Relaxed structures: Al3Ni2

In Al3Ni2, every Ni atom was replaced by Co, Ru or Rh. Each began in the structure of Al3Ni2, and the atoms and the lattice relaxed within its symmetry.

Al3Ni2 (P-3m1), relaxed in optB88-vdW (VASP):
{"group": "P-3m1", "cell": {"a": 4.034, "c": 4.898}, "sites": [["Al", "1a", 0, 0, 0], ["Al", "2d", "1/3", "2/3", 0.648], ["Ni", "2d", "1/3", "2/3", 0.1484]]}

Al3Co2 (P-3m1), relaxed in optB88-vdW (VASP):
{"group": "P-3m1", "cell": {"a": 4.014, "c": 4.869}, "sites": [["Al", "1a", 0, 0, 0], ["Al", "2d", "1/3", "2/3", 0.6452], ["Co", "2d", "1/3", "2/3", 0.1442]]}

Al3Co2 (P-3m1), relaxed in TM (VASP):
{"group": "P-3m1", "cell": {"a": 3.978, "c": 4.832}, "sites": [["Al", "1a", 0, 0, 0], ["Al", "2d", "1/3", "2/3", 0.6444], ["Co", "2d", "1/3", "2/3", 0.141]]}

Al3Ru2 (P-3m1), relaxed in optB88-vdW (VASP):
{"group": "P-3m1", "cell": {"a": 4.208, "c": 5.081}, "sites": [["Al", "1a", 0, 0, 0], ["Al", "2d", "1/3", "2/3", 0.6458], ["Ru", "2d", "1/3", "2/3", 0.1551]]}

Al3Ru2 (P-3m1), relaxed in TM (VASP):
{"group": "P-3m1", "cell": {"a": 4.177, "c": 5.045}, "sites": [["Al", "1a", 0, 0, 0], ["Al", "2d", "1/3", "2/3", 0.6451], ["Ru", "2d", "1/3", "2/3", 0.1526]]}

Al3Ru2 (P-3m1), relaxed in AM05 (SIESTA):
{"group": "P-3m1", "cell": {"a": 4.189, "c": 5.067}, "sites": [["Al", "1a", 0, 0, 0], ["Al", "2d", "1/3", "2/3", 0.6429], ["Ru", "2d", "1/3", "2/3", 0.1496]]}

Al3Rh2 (P-3m1), relaxed in optB88-vdW (VASP):
{"group": "P-3m1", "cell": {"a": 4.178, "c": 5.138}, "sites": [["Al", "1a", 0, 0, 0], ["Al", "2d", "1/3", "2/3", 0.6458], ["Rh", "2d", "1/3", "2/3", 0.1594]]}

Al3Ru2 (P-3m1), held on the lattice of Al3Ni2, relaxed in r2SCAN (our DFT code):
{"group": "P-3m1", "cell": {"a": 4.006, "c": 4.863}, "sites": [["Al", "1a", 0, 0, 0], ["Al", "2d", "1/3", "2/3", 0.6484], ["Ru", "2d", "1/3", "2/3", 0.161]]}

Al3Ru2 (P-3m1), held on the lattice of Al3Ni2, relaxed in PBEsol (our DFT code):
{"group": "P-3m1", "cell": {"a": 4.003, "c": 4.86}, "sites": [["Al", "1a", 0, 0, 0], ["Al", "2d", "1/3", "2/3", 0.6464], ["Ru", "2d", "1/3", "2/3", 0.1584]]}

Al3Ru2 (P-3m1), held on the lattice of Al3Ni2, relaxed in optB88-vdW (VASP):
{"group": "P-3m1", "cell": {"a": 4.034, "c": 4.898}, "sites": [["Al", "1a", 0, 0, 0], ["Al", "2d", "1/3", "2/3", 0.6475], ["Ru", "2d", "1/3", "2/3", 0.161]]}

Al3Ru2 (P-3m1), held on the lattice of Al3Ni2, relaxed in TM (VASP):
{"group": "P-3m1", "cell": {"a": 3.991, "c": 4.852}, "sites": [["Al", "1a", 0, 0, 0], ["Al", "2d", "1/3", "2/3", 0.6473], ["Ru", "2d", "1/3", "2/3", 0.1599]]}

Al3Ru2 (P-3m1), held on the lattice of Al3Ni2, relaxed in HSE06 (our DFT code):
{"group": "P-3m1", "cell": {"a": 4.0, "c": 4.873}, "sites": [["Al", "1a", 0, 0, 0], ["Al", "2d", "1/3", "2/3", 0.6512], ["Ru", "2d", "1/3", "2/3", 0.1635]]}

Al3Ru2 (P-3m1), held on the lattice of Al3Ni2, relaxed in AM05 (SIESTA):
{"group": "P-3m1", "cell": {"a": 4.006, "c": 4.87}, "sites": [["Al", "1a", 0, 0, 0], ["Al", "2d", "1/3", "2/3", 0.6457], ["Ru", "2d", "1/3", "2/3", 0.1577]]}
